Relaxed structures: ScSi

In ScSi, every Si atom was replaced by Ga or Pb. Each began in the structure of ScSi, and the atoms and the lattice relaxed within its symmetry.

ScSi (Pnma), relaxed in r2SCAN (our DFT code):
{"group": "Pnma", "cell": {"a": 7.389, "b": 3.663, "c": 5.338}, "sites": [["Sc", "4c", 0.1801, 0.25, 0.1179], ["Si", "4c", 0.0396, 0.25, 0.6368]]}

ScSi (Pnma), relaxed in PBEsol (our DFT code):
{"group": "Pnma", "cell": {"a": 7.308, "b": 3.64, "c": 5.295}, "sites": [["Sc", "4c", 0.1804, 0.25, 0.1187], ["Si", "4c", 0.0397, 0.25, 0.6386]]}

ScSi (Pnma), relaxed in r2SCAN-L (VASP):
{"group": "Pnma", "cell": {"a": 7.37, "b": 3.655, "c": 5.321}, "sites": [["Sc", "4c", 0.1797, 0.25, 0.1174], ["Si", "4c", 0.04, 0.25, 0.637]]}

ScSi (Pnma), relaxed in r2SCAN+SOC (our DFT code):
{"group": "Pnma", "cell": {"a": 7.391, "b": 3.661, "c": 5.338}, "sites": [["Sc", "4c", 0.1801, 0.25, 0.1178], ["Si", "4c", 0.0396, 0.25, 0.6369]]}

ScSi (Pnma), relaxed in HSE06 (our DFT code):
{"group": "Pnma", "cell": {"a": 7.395, "b": 3.643, "c": 5.33}, "sites": [["Sc", "4c", 0.1806, 0.25, 0.118], ["Si", "4c", 0.0403, 0.25, 0.6375]]}

ScGa (Pnma), relaxed in r2SCAN (our DFT code):
{"group": "Pnma", "cell": {"a": 7.436, "b": 3.896, "c": 5.476}, "sites": [["Ga", "4c", 0.0427, 0.25, 0.6345], ["Sc", "4c", 0.1768, 0.25, 0.1242]]}

ScGa (Pnma), relaxed in PBEsol (our DFT code):
{"group": "Pnma", "cell": {"a": 7.339, "b": 3.869, "c": 5.447}, "sites": [["Ga", "4c", 0.0424, 0.25, 0.6367], ["Sc", "4c", 0.1762, 0.25, 0.124]]}

ScGa (Pnma), relaxed in r2SCAN-L (VASP):
{"group": "Pnma", "cell": {"a": 7.414, "b": 3.881, "c": 5.469}, "sites": [["Ga", "4c", 0.0433, 0.25, 0.6355], ["Sc", "4c", 0.1764, 0.25, 0.1238]]}

ScGa (Pnma), relaxed in r2SCAN+SOC (our DFT code):
{"group": "Pnma", "cell": {"a": 7.434, "b": 3.897, "c": 5.475}, "sites": [["Ga", "4c", 0.0428, 0.25, 0.6345], ["Sc", "4c", 0.1767, 0.25, 0.1242]]}

ScPb (Pnma), relaxed in r2SCAN (our DFT code):
{"group": "Pnma", "cell": {"a": 8.05, "b": 4.23, "c": 5.928}, "sites": [["Pb", "4c", 0.0501, 0.25, 0.6808], ["Sc", "4c", 0.1859, 0.25, 0.1413]]}

ScPb (Pnma), relaxed in PBEsol (our DFT code):
{"group": "Pnma", "cell": {"a": 8.013, "b": 4.204, "c": 5.827}, "sites": [["Pb", "4c", 0.0425, 0.25, 0.6847], ["Sc", "4c", 0.1932, 0.25, 0.141]]}

ScPb (Pnma), relaxed in r2SCAN+SOC (our DFT code):
{"group": "Pnma", "cell": {"a": 7.905, "b": 4.277, "c": 5.945}, "sites": [["Pb", "4c", 0.0589, 0.25, 0.6802], ["Sc", "4c", 0.1787, 0.25, 0.1473]]}

ScPb (Pnma), relaxed in HSE06 (our DFT code):
{"group": "Pnma", "cell": {"a": 8.024, "b": 4.224, "c": 5.932}, "sites": [["Pb", "4c", 0.049, 0.25, 0.6808], ["Sc", "4c", 0.1864, 0.25, 0.1405]]}

ScGa (Pnma), held on the lattice of ScSi, relaxed in r2SCAN (our DFT code):
{"group": "Pnma", "cell": {"a": 7.39, "b": 3.662, "c": 5.338}, "sites": [["Ga", "4c", 0.0424, 0.25, 0.6401], ["Sc", "4c", 0.178, 0.25, 0.121]]}

ScGa (Pnma), held on the lattice of ScSi, relaxed in PBEsol (our DFT code):
{"group": "Pnma", "cell": {"a": 7.308, "b": 3.64, "c": 5.295}, "sites": [["Ga", "4c", 0.042, 0.25, 0.6423], ["Sc", "4c", 0.1782, 0.25, 0.1208]]}

ScGa (Pnma), held on the lattice of ScSi, relaxed in r2SCAN-L (VASP):
{"group": "Pnma", "cell": {"a": 7.372, "b": 3.654, "c": 5.321}, "sites": [["Ga", "4c", 0.0436, 0.25, 0.6413], ["Sc", "4c", 0.1775, 0.25, 0.1214]]}

ScGa (Pnma), held on the lattice of ScSi, relaxed in r2SCAN+SOC (our DFT code):
{"group": "Pnma", "cell": {"a": 7.389, "b": 3.662, "c": 5.338}, "sites": [["Ga", "4c", 0.0425, 0.25, 0.64], ["Sc", "4c", 0.1779, 0.25, 0.121]]}
